In2AlBAs4 (Amm2)

In2AlBAs4 was built from In2AlBP4 (Amm2; itself made from InP by substitution) by replacing P by As.

Structure relaxed by r2SCAN in our DFT code. Also run on that structure: the hybrid HISS (our DFT code). Relaxed separately: PBEsol (VASP).

Computing times, on virtual CPUs of a shared AMD EPYC server
Method | k-points | One run
r2SCAN (our DFT code) | 10×6×6 | 2 min on 1 CPU
r2SCAN (VASP) | 10×6×6 | not given
PBEsol (VASP) | 10×6×6 | not given
TASK (GPAW) | 10×6×6 | not given
HISS (our DFT code) | 5×3×3 | 78 s on 2 CPUs
HSE06 (VASP) | 10×6×6 | not given
One run is the wall time to compute the 8-atom cell from scratch, at fixed geometry with those k-points, plus any analysis of its bands, orbitals and charges, which differs between methods. HSE06 (VASP) takes its exact exchange from every second k-point along each axis.

The hardness isn't simulated, but is estimated as 0.151 times the shear modulus, by Teter's empirical rule. In tests on known covalent crystals, that was typically within 20% of the measured hardness, and at times 50% off. It leaves out the hardening of real samples by alloying, dopants and other defects. HISS is a doubly range-separated hybrid on PBE, with exact exchange only at middle range.

Property | Method and value
Band gap (eV) | r2SCAN gives 0.00, HISS gives 0.50, PBEsol gives 0.00
Formation energy (eV/atom) | r2SCAN gives −0.169, PBEsol gives −0.017
Volume per atom (Å³) | r2SCAN gives 23.00, PBEsol gives 22.78
Bulk modulus (GPa) | PBEsol gives 69
Vickers hardness estimate (GPa) | PBEsol gives 5.3
Shear modulus (GPa) | PBEsol gives 35

It has no band gap in r2SCAN. The tight-binding model GFN1-xTB has no result, as it failed a test of convergence.

At 0 K, r2SCAN finds no imaginary vibration at the zone centre.

The crystal is orthorhombic (Amm2). Its primitive cell in JSON:
{"lattice_angstrom": [[3.9889, 0.0, 0.0], [0.0, 3.9861, 5.7859], [0.0, -3.9861, 5.7859]], "species": ["B", "Al", "As", "As", "As", "As", "In", "In"], "fractional": [[0.5, 0.5046, 0.5046], [0.5, 0.9998, 0.9998], [0.5, 0.8315, 0.3774], [0.0, 0.886, 0.886], [0.0, 0.4018, 0.4018], [0.5, 0.3774, 0.8315], [0.0, 0.4978, 0.001], [0.0, 0.001, 0.4978]]}